Tetragonal Pd5PbAs from first principles

Pd5PbAs was modelled from Pd5SnP (P4/mmm) by replacing Sn by Pb, then replacing P by As.

Method
The geometry is from r2SCAN (VASP, 450 eV cutoff) under symmetry constraints. Single-point runs followed with the hybrid HSE06 (VASP). Values from PBEsol (GPAW) and the machine-learned potential PET-MAD-S 1.6 follow a separate relaxation.

Computing times, on virtual CPUs of a shared AMD EPYC server
Method | k-points | One run
r2SCAN (VASP) | 9×9×5 | not given
PBEsol (GPAW) | 9×9×5 | 2.7 min on 2 CPUs
TM (VASP) | 9×9×5 | not given
HSE06 (VASP) | 8×8×4 | not given
PET-MAD-S 1.6 | n/a | under 1 s on 1 CPU
One run is the wall time to compute the 7-atom cell from scratch, at fixed geometry with those k-points, plus any analysis of its bands, orbitals and charges, which differs between methods. HSE06 (VASP) takes its exact exchange from every second k-point along each axis.

Optical values are for the mean permittivity over polarisations, from direct transitions, broadened by 0.1 eV or more, and lack excitons, local fields and phonons. They have a k-mesh of their own (16×16×10), which can leave them a few per cent off. Free electrons have Gaussian fillings of 0.2 eV here, and an assumed damping of 0.1 eV. In tests on known metals, the reflectance of orange or red light was typically 5 points off, but up to 30 in coloured ones such as copper and gold. In tests on known crystals, the index and extinction at 193 nm were typically 0.1 off, and at times 0.6. HSE06 tends to make a metal's bands too wide and its moments too large, so a GGA is often nearer to measurement. The density of states is a broadened average over interpolated bands, and can be 20% or more from the value at the Fermi level itself.

Structure
The crystal is tetragonal (P4/mmm). Its primitive cell in POSCAR format:
Pd5PbAs
1.0
4.0424 0 0
0 4.0424 0
0 0 7.208
As Pd Pb
1 5 1
Direct
0 0 0.5
0 0 0
0 0.5 0.2948
0 0.5 0.7052
0.5 0 0.2948
0.5 0 0.7052
0.5 0.5 0

Properties
Formation energy (eV/atom): r2SCAN gives −0.374, PBEsol gives −0.353, PET-MAD-S 1.6 gives −0.392
Volume per atom (Å³): r2SCAN gives 16.83, PBEsol gives 16.41, PET-MAD-S 1.6 gives 16.76
Reflectance at 589 nm (%): r2SCAN gives 63.2, PBEsol gives 63.2
Refractive index at 589 nm: r2SCAN gives 2.72, PBEsol gives 2.60
Extinction coefficient at 193 nm: r2SCAN gives 1.72, PBEsol gives 1.78
Bulk modulus (GPa): PET-MAD-S 1.6 gives 127
Density of states at E_F (states/eV per atom): r2SCAN gives 0.44, HSE06 gives 0.30, PBEsol gives 0.45

It has no band gap in r2SCAN, and the states at the Fermi level are mainly Pd d. It has none in HSE06 either.

Stability
At 0 K, PET-MAD-S 1.6 finds no imaginary vibration in a supercell of 28 atoms.